Relaxed structures: MgCd5ZnTe7

A uniaxial stress strained MgCd5ZnTe7 along [11-20]. Positive strain is tensile. Indices refer to the conventional cell of the ordered crystal (R3m). The atoms and the rest of the lattice relaxed, so that the only stress is the imposed one.

MgCd5ZnTe7 (R3m), relaxed in PBEsol (VASP):
{"group": "R3m", "cell": {"a": 4.542, "c": 78.012}, "sites": [["Cd", "3a", 0, 0, 0.4284], ["Cd", "3a", 0, 0, 0.573], ["Cd", "3a", 0, 0, 0.7133], ["Cd", "3a", 0, 0, 0.8578], ["Cd", "3a", 0, 0, 0.9981], ["Mg", "3a", 0, 0, 0.1434], ["Te", "3a", 0, 0, 0.1077], ["Te", "3a", 0, 0, 0.2521], ["Te", "3a", 0, 0, 0.3925], ["Te", "3a", 0, 0, 0.537], ["Te", "3a", 0, 0, 0.6773], ["Te", "3a", 0, 0, 0.8218], ["Te", "3a", 0, 0, 0.962], ["Zn", "3a", 0, 0, 0.2858]]}

MgCd5ZnTe7 (R3m), -2% uniaxial strain along [11-20], relaxed in r2SCAN (VASP):
{"group": "Cm", "cell": {"a": 8.002, "b": 4.489, "c": 26.463, "beta": 95.12}, "sites": [["Cd", "2a", 0.0039, 0, 0.0062], ["Cd", "2a", 0.0738, 0.5, 0.7146], ["Cd", "2a", 0.1441, 0, 0.4275], ["Cd", "2a", 0.289, 0, 0.8602], ["Cd", "2a", 0.4287, 0, 0.2817], ["Mg", "2a", 0.3583, 0.5, 0.5699], ["Te", "2a", 0.035, 0, 0.1138], ["Te", "2a", 0.1067, 0.5, 0.8219], ["Te", "2a", 0.1774, 0, 0.5351], ["Te", "2a", 0.2463, 0.5, 0.2435], ["Te", "2a", 0.3216, 0, 0.9676], ["Te", "2a", 0.3914, 0.5, 0.6758], ["Te", "2a", 0.4618, 0, 0.389], ["Zn", "2a", 0.212, 0.5, 0.143]]}

MgCd5ZnTe7 (R3m), -2% uniaxial strain along [11-20], relaxed in PBEsol (VASP):
{"group": "Cm", "cell": {"a": 7.935, "b": 4.451, "c": 26.226, "beta": 95.13}, "sites": [["Cd", "2a", 0.0037, 0, 0.0062], ["Cd", "2a", 0.073, 0.5, 0.7152], ["Cd", "2a", 0.1436, 0, 0.4269], ["Cd", "2a", 0.2887, 0, 0.8605], ["Cd", "2a", 0.4289, 0, 0.2814], ["Mg", "2a", 0.358, 0.5, 0.5701], ["Te", "2a", 0.0366, 0, 0.1138], ["Te", "2a", 0.1064, 0.5, 0.8224], ["Te", "2a", 0.1767, 0, 0.5343], ["Te", "2a", 0.2467, 0.5, 0.2434], ["Te", "2a", 0.3214, 0, 0.9678], ["Te", "2a", 0.3907, 0.5, 0.6767], ["Te", "2a", 0.4614, 0, 0.3886], ["Zn", "2a", 0.2142, 0.5, 0.1426]]}

MgCd5ZnTe7 (R3m), -1% uniaxial strain along [11-20], relaxed in r2SCAN (VASP):
{"group": "Cm", "cell": {"a": 7.968, "b": 4.535, "c": 26.418, "beta": 95.43}, "sites": [["Cd", "2a", 0.003, 0, 0.006], ["Cd", "2a", 0.0724, 0.5, 0.7145], ["Cd", "2a", 0.1432, 0, 0.4274], ["Cd", "2a", 0.2876, 0, 0.8601], ["Cd", "2a", 0.4281, 0, 0.2815], ["Mg", "2a", 0.3572, 0.5, 0.5699], ["Te", "2a", 0.0368, 0, 0.1139], ["Te", "2a", 0.1069, 0.5, 0.822], ["Te", "2a", 0.1777, 0, 0.5353], ["Te", "2a", 0.2474, 0.5, 0.2436], ["Te", "2a", 0.3222, 0, 0.9677], ["Te", "2a", 0.3915, 0.5, 0.676], ["Te", "2a", 0.4624, 0, 0.3892], ["Zn", "2a", 0.2135, 0.5, 0.1428]]}

MgCd5ZnTe7 (R3m), -1% uniaxial strain along [11-20], relaxed in PBEsol (VASP):
{"group": "Cm", "cell": {"a": 7.902, "b": 4.497, "c": 26.181, "beta": 95.44}, "sites": [["Cd", "2a", 0.0028, 0, 0.006], ["Cd", "2a", 0.0723, 0.5, 0.7151], ["Cd", "2a", 0.1429, 0, 0.4268], ["Cd", "2a", 0.2878, 0, 0.8604], ["Cd", "2a", 0.4281, 0, 0.2813], ["Mg", "2a", 0.3572, 0.5, 0.57], ["Te", "2a", 0.0373, 0, 0.1139], ["Te", "2a", 0.107, 0.5, 0.8225], ["Te", "2a", 0.1774, 0, 0.5345], ["Te", "2a", 0.2474, 0.5, 0.2436], ["Te", "2a", 0.3221, 0, 0.9679], ["Te", "2a", 0.3915, 0.5, 0.6768], ["Te", "2a", 0.4621, 0, 0.3888], ["Zn", "2a", 0.2142, 0.5, 0.1425]]}

MgCd5ZnTe7 (R3m), +1% uniaxial strain along [11-20], relaxed in r2SCAN (VASP):
{"group": "Cm", "cell": {"a": 7.899, "b": 4.627, "c": 26.331, "beta": 96.09}, "sites": [["Cd", "2a", 0.0741, 0.5, 0.7188], ["Cd", "2a", 0.2143, 0.5, 0.1403], ["Cd", "2a", 0.3585, 0.5, 0.5728], ["Cd", "2a", 0.4295, 0, 0.2858], ["Cd", "2a", 0.4991, 0.5, 0.9944], ["Mg", "2a", 0.1442, 0, 0.4303], ["Te", "2a", 0.0363, 0.5, 0.6105], ["Te", "2a", 0.1075, 0, 0.3237], ["Te", "2a", 0.1769, 0.5, 0.032], ["Te", "2a", 0.2517, 0, 0.7561], ["Te", "2a", 0.3209, 0.5, 0.4644], ["Te", "2a", 0.3921, 0, 0.1777], ["Te", "2a", 0.4604, 0.5, 0.886], ["Zn", "2a", 0.2844, 0, 0.8574]]}

MgCd5ZnTe7 (R3m), +1% uniaxial strain along [11-20], relaxed in PBEsol (VASP):
{"group": "Cm", "cell": {"a": 7.833, "b": 4.588, "c": 26.092, "beta": 96.09}, "sites": [["Cd", "2a", 0.0741, 0.5, 0.719], ["Cd", "2a", 0.2141, 0.5, 0.14], ["Cd", "2a", 0.3585, 0.5, 0.5735], ["Cd", "2a", 0.429, 0, 0.2853], ["Cd", "2a", 0.4988, 0.5, 0.9944], ["Mg", "2a", 0.144, 0, 0.4303], ["Te", "2a", 0.0363, 0.5, 0.6109], ["Te", "2a", 0.1068, 0, 0.3229], ["Te", "2a", 0.1765, 0.5, 0.0318], ["Te", "2a", 0.2517, 0, 0.7561], ["Te", "2a", 0.321, 0.5, 0.4652], ["Te", "2a", 0.3918, 0, 0.1772], ["Te", "2a", 0.4614, 0.5, 0.8859], ["Zn", "2a", 0.286, 0, 0.8576]]}

MgCd5ZnTe7 (R3m), +2% uniaxial strain along [11-20], relaxed in r2SCAN (VASP):
{"group": "Cm", "cell": {"a": 7.864, "b": 4.672, "c": 26.288, "beta": 96.44}, "sites": [["Cd", "2a", 0, 0, 0.9946], ["Cd", "2a", 0.0748, 0.5, 0.7189], ["Cd", "2a", 0.215, 0.5, 0.1404], ["Cd", "2a", 0.359, 0.5, 0.5729], ["Cd", "2a", 0.4302, 0, 0.2859], ["Mg", "2a", 0.1448, 0, 0.4304], ["Te", "2a", 0.0355, 0.5, 0.6103], ["Te", "2a", 0.1067, 0, 0.3235], ["Te", "2a", 0.1764, 0.5, 0.0319], ["Te", "2a", 0.251, 0, 0.7559], ["Te", "2a", 0.3201, 0.5, 0.4642], ["Te", "2a", 0.3913, 0, 0.1775], ["Te", "2a", 0.4603, 0.5, 0.8859], ["Zn", "2a", 0.2849, 0, 0.8575]]}

MgCd5ZnTe7 (R3m), +2% uniaxial strain along [11-20], relaxed in PBEsol (VASP):
{"group": "Cm", "cell": {"a": 7.797, "b": 4.633, "c": 26.048, "beta": 96.44}, "sites": [["Cd", "2a", 0.0752, 0.5, 0.7191], ["Cd", "2a", 0.2149, 0.5, 0.1402], ["Cd", "2a", 0.3592, 0.5, 0.5736], ["Cd", "2a", 0.4296, 0, 0.2855], ["Cd", "2a", 0.4997, 0.5, 0.9946], ["Mg", "2a", 0.1447, 0, 0.4304], ["Te", "2a", 0.0354, 0.5, 0.6107], ["Te", "2a", 0.106, 0, 0.3228], ["Te", "2a", 0.176, 0.5, 0.0317], ["Te", "2a", 0.2512, 0, 0.7559], ["Te", "2a", 0.3202, 0.5, 0.465], ["Te", "2a", 0.391, 0, 0.1771], ["Te", "2a", 0.4609, 0.5, 0.8858], ["Zn", "2a", 0.286, 0, 0.8577]]}

MgCd5ZnTe7 (R3m), +2% uniaxial strain along [11-20], other dimensions held, relaxed in r2SCAN (VASP):
{"group": "Cm", "cell": {"a": 7.934, "b": 4.672, "c": 26.373, "beta": 95.76}, "sites": [["Cd", "2a", 0.0007, 0, 0.0053], ["Cd", "2a", 0.0703, 0.5, 0.7141], ["Cd", "2a", 0.1407, 0, 0.427], ["Cd", "2a", 0.2853, 0, 0.8595], ["Cd", "2a", 0.4244, 0, 0.2811], ["Mg", "2a", 0.3554, 0.5, 0.5696], ["Te", "2a", 0.0394, 0, 0.114], ["Te", "2a", 0.109, 0.5, 0.8225], ["Te", "2a", 0.1798, 0, 0.5357], ["Te", "2a", 0.2481, 0.5, 0.2442], ["Te", "2a", 0.3242, 0, 0.968], ["Te", "2a", 0.3937, 0.5, 0.6765], ["Te", "2a", 0.4642, 0, 0.3896], ["Zn", "2a", 0.2148, 0.5, 0.1427]]}

MgCd5ZnTe7 (R3m), +2% uniaxial strain along [11-20], other dimensions held, relaxed in PBEsol (VASP):
{"group": "Cm", "cell": {"a": 7.867, "b": 4.633, "c": 26.136, "beta": 95.76}, "sites": [["Cd", "2a", 0.0006, 0, 0.0054], ["Cd", "2a", 0.0708, 0.5, 0.7146], ["Cd", "2a", 0.1406, 0, 0.4264], ["Cd", "2a", 0.2853, 0, 0.8598], ["Cd", "2a", 0.4245, 0, 0.2809], ["Mg", "2a", 0.3551, 0.5, 0.5697], ["Te", "2a", 0.0393, 0, 0.1141], ["Te", "2a", 0.109, 0.5, 0.8229], ["Te", "2a", 0.1794, 0, 0.5349], ["Te", "2a", 0.2483, 0.5, 0.2441], ["Te", "2a", 0.3242, 0, 0.9682], ["Te", "2a", 0.3944, 0.5, 0.6773], ["Te", "2a", 0.4642, 0, 0.3893], ["Zn", "2a", 0.2143, 0.5, 0.1425]]}
